Relaxed structures: SnSi5

One point defect at a time was put into SnSi5: Si vacancy (site 1 of 10); Si vacancy (site 6 of 10). The perfect cell has 36 atoms. Its lattice was held, and the atoms relaxed.

SnSi5 (P1), relaxed in r2SCAN:
36
Lattice="-1.837 -3.9779 7.76 -6.8429 -1.9889 -7.7492 8.6798 -5.9668 -0.0108" pbc="T T T"
Si 1.378 -5.967 -5.814
Si -3.04 -5.967 -4.946
Si -1.733 -3.978 -4.564
Si 2.146 -5.966 -3.607
Si -6.534 -3.977 -3.596
Sn 3.67 -7.956 -3.289
Sn -5.01 -5.967 -3.278
Si -0.839 -7.956 -2.342
Si -0.839 -3.978 -2.342
Si 0.455 -9.945 -1.944
Si 0.455 -5.967 -1.944
Si 0.455 -1.989 -1.944
Si 4.404 -7.956 -0.869
Si -4.276 -5.967 -0.859
Si 4.404 -3.978 -0.869
Sn -2.743 -7.955 -0.605
Sn 5.937 -5.966 -0.616
Sn -2.743 -3.977 -0.605
Si 1.336 -9.945 0.349
Si 1.336 -5.967 0.349
Si 1.336 -1.989 0.349
Si 2.668 -7.956 0.687
Si -6.011 -5.967 0.698
Si 2.668 -3.978 0.687
Si -1.732 -7.956 1.725
Si 6.948 -5.967 1.714
Si -1.732 -3.978 1.725
Si -0.459 -5.967 1.946
Si -0.459 -1.989 1.946
Si 3.803 -7.956 2.803
Si -4.877 -5.967 2.814
Si 5.11 -5.967 3.185
Si -3.57 -3.978 3.196
Si 0.309 -5.966 4.153
Sn 1.833 -7.956 4.471
Si -2.676 -3.978 5.418

SnSi5 (P1), relaxed in PBEsol:
36
Lattice="-1.8333 -3.9691 7.7412 -6.8176 -1.9846 -7.7277 8.6508 -5.9537 -0.0135" pbc="T T T"
Si 1.375 -5.954 -5.801
Si -3.023 -5.954 -4.937
Si -1.724 -3.97 -4.552
Si 2.137 -5.953 -3.597
Si -6.514 -3.968 -3.584
Sn 3.662 -7.938 -3.288
Sn -4.989 -5.954 -3.275
Si -0.835 -7.939 -2.335
Si -0.835 -3.97 -2.335
Si 0.454 -9.923 -1.934
Si 0.454 -5.954 -1.934
Si 0.454 -1.985 -1.934
Si 4.385 -7.938 -0.869
Si -4.266 -5.953 -0.856
Si 4.385 -3.969 -0.869
Sn -2.734 -7.938 -0.602
Sn 5.917 -5.953 -0.615
Sn -2.734 -3.968 -0.602
Si 1.33 -9.923 0.348
Si 1.33 -5.954 0.348
Si 1.33 -1.985 0.348
Si 2.654 -7.938 0.686
Si -5.997 -5.954 0.7
Si 2.654 -3.969 0.686
Si -1.723 -7.938 1.722
Si 6.928 -5.954 1.709
Si -1.723 -3.969 1.722
Si -0.458 -5.954 1.94
Si -0.458 -1.985 1.94
Si 3.795 -7.939 2.791
Si -4.856 -5.954 2.804
Si 5.094 -5.955 3.176
Si -3.557 -3.97 3.19
Si 0.304 -5.953 4.144
Sn 1.829 -7.938 4.453
Si -2.668 -3.97 5.406

A neutral Si vacancy (site 1 of 10) in SnSi5 (P1), 36-atom cell, relaxed in r2SCAN:
35
Lattice="-1.837 -3.9779 7.76 -6.8429 -1.9889 -7.7492 8.6798 -5.9668 -0.0108" pbc="T T T"
Si 1.284 -6.039 -5.765
Si -3.127 -5.972 -4.878
Sn -3.36 -1.949 -4.597
Si -1.779 -4.06 -4.449
Si 2.161 -6.525 -3.576
Si -6.342 -3.255 -3.348
Sn -5.099 -5.734 -3.172
Si -0.947 -7.949 -2.287
Si -0.822 -4.041 -2.282
Si 0.461 -9.833 -1.894
Si 0.459 -6.05 -1.899
Si 0.411 -1.996 -1.923
Si 4.163 -8.11 -1.313
Si 4.316 -4.056 -0.862
Sn 5.788 -6.129 -0.712
Si -4.31 -5.928 -0.702
Sn -2.846 -8.009 -0.547
Sn -2.769 -3.896 -0.545
Si 1.239 -9.901 0.383
Si 1.311 -6.013 0.391
Si 1.254 -1.984 0.376
Si 2.697 -7.985 0.63
Si -6.178 -5.943 0.708
Si 2.594 -3.982 0.729
Si 6.812 -6.018 1.688
Si -1.792 -7.965 1.814
Si -1.695 -3.893 1.835
Si -0.497 -5.963 1.996
Si -0.416 -1.875 2.119
Si 3.756 -7.957 2.808
Si 5.006 -5.967 3.232
Si -3.551 -3.872 3.286
Si 0.315 -5.952 4.215
Sn 1.72 -8.192 4.448
Si -2.647 -3.913 5.469

A neutral Si vacancy (site 1 of 10) in SnSi5 (P1), 36-atom cell, relaxed in PBEsol:
35
Lattice="-1.8333 -3.9691 7.7412 -6.8176 -1.9846 -7.7277 8.6508 -5.9537 -0.0135" pbc="T T T"
Si 1.297 -6.021 -5.731
Si -3.114 -5.954 -4.865
Sn -3.424 -1.929 -4.515
Si -1.795 -4.026 -4.434
Si 2.215 -6.544 -3.554
Si -6.285 -3.253 -3.303
Sn -5.081 -5.73 -3.152
Si -0.925 -7.933 -2.286
Si -0.815 -4.04 -2.28
Si 0.468 -9.826 -1.892
Si 0.487 -6.038 -1.903
Si 0.404 -1.994 -1.915
Si 4.086 -8.098 -1.435
Si 4.3 -4.054 -0.869
Sn 5.756 -6.146 -0.716
Si -4.298 -5.907 -0.673
Sn -2.773 -3.852 -0.557
Sn -2.822 -7.993 -0.544
Si 1.235 -9.871 0.383
Si 1.313 -6.003 0.386
Si 1.241 -1.98 0.381
Si 2.707 -7.965 0.599
Si -6.168 -5.927 0.735
Si 2.58 -3.968 0.726
Si 6.803 -6.007 1.683
Si -1.79 -7.945 1.827
Si -1.697 -3.878 1.829
Si -0.499 -5.945 1.981
Si -0.403 -1.876 2.145
Si 3.756 -7.934 2.777
Si 4.998 -5.947 3.22
Si -3.556 -3.877 3.277
Si 0.31 -5.938 4.206
Sn 1.714 -8.166 4.413
Si -2.645 -3.909 5.454

A neutral Si vacancy (site 6 of 10) in SnSi5 (P1), 36-atom cell, relaxed in r2SCAN:
35
Lattice="-1.837 -3.9779 7.76 -6.8429 -1.9889 -7.7492 8.6798 -5.9668 -0.0108" pbc="T T T"
Si 0.225 -7.857 -5.979
Si -2.97 -5.972 -4.991
Si -1.67 -3.986 -4.595
Si -6.437 -3.903 -3.65
Sn 3.739 -7.765 -3.31
Sn -4.965 -6.054 -3.341
Si -0.695 -7.866 -2.396
Si -0.751 -3.975 -2.376
Si 0.536 -9.901 -2.022
Si 0.667 -5.873 -1.962
Si 4.326 -4.035 -1.116
Si 4.495 -7.861 -0.858
Si -4.212 -5.97 -0.911
Sn -2.722 -8.025 -0.754
Sn -2.692 -3.963 -0.679
Sn 6.04 -5.855 -0.609
Si 1.414 -9.91 0.255
Si 1.374 -5.938 0.341
Si 1.411 -1.977 0.302
Si -5.951 -5.945 0.648
Si 2.748 -3.97 0.635
Si 2.729 -7.925 0.675
Si -1.694 -7.982 1.637
Si -1.682 -3.926 1.687
Si -0.453 -5.969 1.895
Si -0.388 -1.938 1.893
Si -0.245 -9.839 1.97
Si -4.8 -5.946 2.763
Si 3.711 -8.002 2.861
Si 5.138 -5.987 3.18
Si -3.535 -3.944 3.153
Si 0.342 -6.16 4.107
Sn 1.304 -8.696 4.288
Si -2.599 -3.942 5.366
Si -1.33 -5.955 5.782

A neutral Si vacancy (site 6 of 10) in SnSi5 (P1), 36-atom cell, relaxed in PBEsol:
35
Lattice="-1.8333 -3.9691 7.7412 -6.8176 -1.9846 -7.7277 8.6508 -5.9537 -0.0135" pbc="T T T"
Si 0.229 -7.833 -5.958
Si -2.947 -5.96 -4.983
Si -1.659 -3.975 -4.586
Si -6.409 -3.897 -3.634
Sn 3.724 -7.739 -3.296
Sn -4.941 -6.051 -3.337
Si -0.68 -7.842 -2.398
Si -0.738 -3.971 -2.373
Si 0.534 -9.88 -2.011
Si 0.694 -5.861 -1.983
Si 4.297 -4.014 -1.152
Si -4.202 -5.957 -0.901
Sn -2.71 -8.01 -0.762
Si 4.482 -7.834 -0.841
Sn -2.683 -3.951 -0.678
Sn 6.018 -5.819 -0.606
Si 1.402 -9.887 0.264
Si 1.374 -5.922 0.329
Si 1.408 -1.976 0.3
Si 2.746 -3.959 0.627
Si 2.713 -7.906 0.688
Si -5.941 -5.93 0.659
Si -1.685 -7.971 1.626
Si -1.677 -3.915 1.689
Si -0.452 -5.956 1.882
Si -0.387 -1.93 1.886
Si -0.241 -9.818 1.993
Si -4.783 -5.935 2.762
Si 3.677 -7.976 2.879
Si -3.535 -3.928 3.148
Si 5.116 -5.984 3.168
Si 0.352 -6.165 4.095
Sn 1.253 -8.723 4.263
Si -2.591 -3.934 5.353
Si -1.322 -5.942 5.768
